Relaxed structures: Cu2HgSiTe4

In Cu2HgSiTe4, one Te atom in 16 was replaced by As or Bi. All runs used one cell of 32 atoms, in which the atoms and the lattice relaxed.

As substituting for Te in Cu2HgSiTe4 (I-42m), 1 in 16, relaxed in r2SCAN:
32
Lattice="6.0995 6.0995 0 -6.109 6.109 -0.0248 0.0284 -6.1279 11.851" pbc="T T T"
Si -3.049 3.049 -0.009
Hg -6.095 6.095 -0.012
Hg 0.001 6.098 0.029
Si -3.053 9.152 -0.005
Te 1.655 1.634 1.634
Te 4.465 4.445 1.634
Te -1.676 4.458 1.622
Te 1.641 7.776 1.622
Cu -0.028 3.029 2.978
Cu 3.071 6.128 2.978
Cu -3.146 6.044 3.055
Cu 0.055 9.246 3.055
As -4.759 4.759 4.218
Te 1.41 4.689 4.315
Te -1.392 7.491 4.312
Te -1.414 1.414 4.392
Hg -3.287 3.287 5.711
Si 0.101 -0.101 5.798
Hg 3.054 3.045 5.946
Si 0.011 6.089 5.93
Te -1.331 -1.428 7.486
Te 1.428 1.331 7.486
Te -4.632 1.396 7.471
Te -1.396 4.632 7.471
Cu -3.001 -0.03 8.842
Cu 0.03 3.001 8.842
Cu 0.045 -3.095 8.866
Cu 3.095 -0.045 8.866
Te -1.616 1.616 10.242
Te 4.492 1.608 10.245
Te 1.681 4.419 10.212
Te 1.679 -1.679 10.26

As substituting for Te in Cu2HgSiTe4 (I-42m), 1 in 16, relaxed in PBEsol:
32
Lattice="6.0442 6.0442 0 -6.0532 6.0532 -0.0233 0.0266 -6.0709 11.766" pbc="T T T"
Si -3.022 3.022 -0.01
Si 3.025 3.019 0.021
Hg -6.039 6.039 -0.008
Hg -0.001 6.045 0.028
Te 1.631 1.608 1.64
Te -1.651 4.428 1.625
Te 4.436 4.413 1.64
Te 1.616 7.695 1.625
Cu -0.028 3.001 2.957
Cu -3.106 5.994 3.028
Cu 3.043 6.073 2.957
Cu 0.051 9.15 3.028
As -4.702 4.702 4.168
Te 1.406 4.638 4.271
Te -1.389 7.433 4.265
Te -1.415 1.415 4.355
Hg -3.246 3.246 5.685
Si 0.104 -0.104 5.753
Hg 3.028 3.016 5.9
Si 0.009 6.035 5.888
Te -1.329 -1.419 7.445
Te 1.419 1.329 7.445
Te -4.581 1.396 7.433
Te -1.396 4.581 7.433
Cu 0.041 -3.063 8.804
Cu -2.976 -0.027 8.781
Cu 3.063 -0.041 8.804
Cu 0.027 2.976 8.781
Te 1.653 4.391 10.125
Te 1.65 -1.65 10.172
Te -1.595 1.595 10.157
Te 4.46 1.584 10.158

As substituting for Te in Cu2HgSiTe4 (I-42m), 1 in 16, relaxed in HSE06:
32
Lattice="6.1144 6.1144 0 -6.115 6.115 -0.0177 0.017 -6.1314 11.8891" pbc="T T T"
Si -3.054 3.054 -0.005
Hg -6.099 6.099 0
Hg 0.004 6.11 0.028
Si -3.049 9.164 0.001
Te 1.665 1.644 1.613
Te 4.47 4.449 1.613
Te -1.682 4.466 1.601
Te 1.648 7.797 1.601
Cu -0.026 3.038 2.987
Cu 3.077 6.141 2.987
Cu -3.147 6.055 3.074
Cu 0.06 9.261 3.074
As -4.76 4.76 4.274
Te -1.409 1.409 4.421
Te 1.408 4.706 4.356
Te -1.389 7.503 4.355
Hg -3.266 3.266 5.736
Si 0.097 -0.097 5.823
Hg 3.06 3.054 5.972
Si 0.012 6.103 5.952
Te -1.338 -1.419 7.49
Te 1.419 1.338 7.49
Te -4.658 1.397 7.478
Te -1.397 4.658 7.478
Cu 0.032 -3.093 8.899
Cu -3.016 -0.024 8.872
Cu 3.093 -0.032 8.899
Cu 0.024 3.016 8.872
Te 1.679 -1.679 10.319
Te -1.631 1.631 10.301
Te 4.489 1.625 10.31
Te 1.684 4.431 10.275

Bi substituting for Te in Cu2HgSiTe4 (I-42m), 1 in 16, relaxed in r2SCAN:
32
Lattice="6.1267 6.1267 0 -6.1683 6.1683 -0.0013 0.0221 -6.1487 11.9186" pbc="T T T"
Hg -0.001 0.001 0.028
Si -3.077 3.077 0.003
Te 1.67 1.67 1.623
Te -1.623 4.459 1.602
Te 4.456 4.457 1.623
Te 1.667 7.749 1.602
Cu -2.947 6.238 2.878
Cu -0.112 9.073 2.878
Cu -0.014 3.03 3.033
Cu 3.096 6.141 3.033
Bi -4.767 4.767 4.126
Te -1.43 1.43 4.444
Te 1.378 4.748 4.36
Te -1.462 7.589 4.449
Hg -3.226 3.226 5.85
Si 0.028 -0.028 5.953
Hg 2.997 3.13 6.04
Si -0.01 6.137 6.008
Te -1.402 -1.392 7.602
Te -4.713 1.423 7.579
Te 1.392 1.402 7.602
Te -1.423 4.713 7.579
Cu 0.004 -3.098 8.916
Cu 3.098 -0.004 8.916
Cu -3.074 0.007 8.963
Cu -0.007 3.074 8.963
Te 1.68 -1.68 10.261
Te 4.488 1.639 10.327
Te -1.674 1.674 10.33
Te 1.648 4.478 10.344
Si 3.066 -3.066 11.901
Hg 0.02 -0.02 11.863

Bi substituting for Te in Cu2HgSiTe4 (I-42m), 1 in 16, relaxed in PBEsol:
32
Lattice="6.0686 6.0686 0 -6.1119 6.1119 0.0023 0.0194 -6.088 11.8294" pbc="T T T"
Hg -0.001 0.001 0.032
Si -3.051 3.051 0.002
Te 1.647 1.642 1.629
Te -1.592 4.421 1.604
Te 4.427 4.422 1.629
Te 1.647 7.66 1.604
Cu -2.907 6.18 2.85
Cu -0.111 8.976 2.85
Cu -0.012 2.996 3.012
Cu 3.072 6.08 3.012
Bi -4.71 4.71 4.082
Te 1.371 4.697 4.31
Te -1.429 1.429 4.406
Te -1.465 7.534 4.411
Hg -3.185 3.185 5.832
Si 0.033 -0.033 5.905
Hg 2.967 3.101 5.99
Si -0.013 6.082 5.962
Te -4.668 1.429 7.54
Te -1.429 4.668 7.54
Te -1.405 -1.379 7.558
Te 1.379 1.405 7.558
Cu -0.008 -3.062 8.849
Cu 3.062 0.008 8.849
Cu -3.052 0.016 8.9
Cu -0.016 3.052 8.9
Te 1.65 -1.65 10.162
Te 4.453 1.615 10.238
Te -1.654 1.654 10.246
Te 1.615 4.454 10.253
Si 3.029 -3.029 11.812
Hg 0.018 -0.018 11.776

Bi substituting for Te in Cu2HgSiTe4 (I-42m), 1 in 16, relaxed in HSE06:
32
Lattice="6.1254 6.1254 0 -6.1741 6.1741 0.0034 0.0211 -6.1465 11.9937" pbc="T T T"
Hg 0 0 0.03
Si -3.081 3.081 0.002
Te 1.674 1.674 1.606
Te -1.634 4.456 1.586
Te 4.451 4.452 1.606
Te 1.669 7.759 1.586
Cu -2.94 6.251 2.884
Cu -0.126 9.065 2.884
Cu -0.014 3.033 3.053
Cu 3.092 6.139 3.053
Bi -4.763 4.763 4.196
Te 1.366 4.76 4.422
Te -1.42 1.42 4.49
Te -1.469 7.595 4.511
Hg -3.198 3.198 5.888
Si 0.028 -0.028 5.993
Hg 2.989 3.136 6.095
Si -0.02 6.145 6.051
Te -1.402 -1.379 7.63
Te -4.729 1.431 7.605
Te 1.379 1.402 7.63
Te -1.431 4.729 7.605
Cu -0.001 -3.094 8.974
Cu -3.085 0.016 9.019
Cu 3.094 0.001 8.974
Cu -0.016 3.085 9.019
Te 1.68 -1.68 10.359
Te 4.479 1.647 10.423
Te -1.687 1.687 10.423
Te 1.646 4.48 10.439
Hg 0.012 -0.012 11.942
Si 3.065 -3.065 11.976
